Relaxed structures: Al2PAs

The crystal structure of Al2PAs was changed from Cm to R3m or P-4m2. The composition was held, and the atoms and the lattice relaxed within each structure's symmetry.

Al2PAs (Cm), relaxed in PBE+D4 (CP2K):
{"group": "Cm", "cell": {"a": 17.125, "b": 3.933, "c": 7.87, "beta": 103.29}, "sites": [["Al", "2a", 0.0031, 0, 0.503], ["Al", "2a", 0.0051, 0, 0.0012], ["Al", "2a", 0.1644, 0.5, 0.3383], ["Al", "2a", 0.1649, 0.5, 0.8264], ["Al", "2a", 0.3288, 0, 0.6649], ["Al", "2a", 0.3338, 0, 0.1663], ["As", "2a", 0.2477, 0.5, 0.1239], ["As", "2a", 0.417, 0, 0.4614], ["As", "2a", 0.4184, 0, 0.9563], ["P", "2a", 0.0838, 0, 0.2941], ["P", "2a", 0.085, 0, 0.7903], ["P", "2a", 0.248, 0.5, 0.6239]]}

Al2PAs (P-4m2), relaxed in PBE+D4 (CP2K):
{"group": "P-4m2", "cell": {"a": 3.932, "c": 5.561}, "sites": [["Al", "2g", 0, 0.5, 0.2589], ["As", "1b", 0.5, 0.5, 0], ["P", "1d", 0, 0, 0.5]]}
